Crystal record: HgB4O7 (Cmcm)

HgB4O7 was modelled from ZnB4O7 (Cmcm) by replacing Zn by Hg.

Method
VASP relaxed the cell in PBEsol, with PBE PAW potentials (B, O, Hg), a 520 eV cutoff, Gaussian smearing of 0.02 eV. That geometry also served for the hybrid HSE06 (Quantum ESPRESSO). A copy was also relaxed with the machine-learned potential SevenNet-0.

Computing times, on virtual CPUs of a shared Intel Xeon server
Method | k-points | One run
PBEsol (VASP) | 4×4×4 | not given
r2SCAN (VASP) | 4×4×4 | not given
MS1 (VASP) | 4×4×4 | not given
HSE06 (Quantum ESPRESSO) | 2×2×2 | 8 min on 16 CPUs
DD-r2SCANH (VASP) | 2×2×2 | not given
SevenNet-0 | n/a | under 1 s on 1 CPU
One run is the wall time to compute the 24-atom cell from scratch, at fixed geometry with those k-points, plus any analysis of its bands, orbitals and charges, which differs between methods. One run of DD-r2SCANH (VASP) leaves out the run for its permittivity.

Spin-orbit coupling is left out of the properties listed below, though the crystal holds Hg.

Structure
data_HgB4O7
_symmetry_space_group_name_H-M 'Cmcm'
_symmetry_Int_Tables_number 63
_cell_length_a 11.036
_cell_length_b 6.824
_cell_length_c 5.329
_cell_angle_alpha 90
_cell_angle_beta 90
_cell_angle_gamma 90
loop_
_atom_site_label
_atom_site_fract_x
_atom_site_fract_y
_atom_site_fract_z
B1 0.2875 0 0
B2 0.3778 0.2887 0.25
O1 0 0.1191 0.75
O2 0.2118 0.0309 0.75
O3 0.3595 0.1729 0.0303
Hg1 0 0.2171 0.25

Hg has 5 O at 2.28 to 2.29 Å; B has 4 O at 1.43 to 1.59 Å.

Properties
Band gap (eV): PBEsol gives 3.12, HSE06 gives 4.77
Formation energy (eV/atom): PBEsol gives −2.114, SevenNet-0 gives −2.027
Volume per atom (Å³): PBEsol gives 8.36, SevenNet-0 gives 8.58
Mean static permittivity: PBEsol gives 9.6
Bulk modulus (GPa): PBEsol gives 211, SevenNet-0 gives 187
Harmonic-mean electron mass (m_e): PBEsol gives 0.772

In PBEsol the gap is indirect; the valence edge is mainly O p and Hg d; the conduction edge is mainly Hg s and O p. The hybrid DD-r2SCANH in the program VASP disagrees on the band gap, giving 6.20 eV.

Stability
At 0 K, PBEsol finds no imaginary vibration at the zone centre.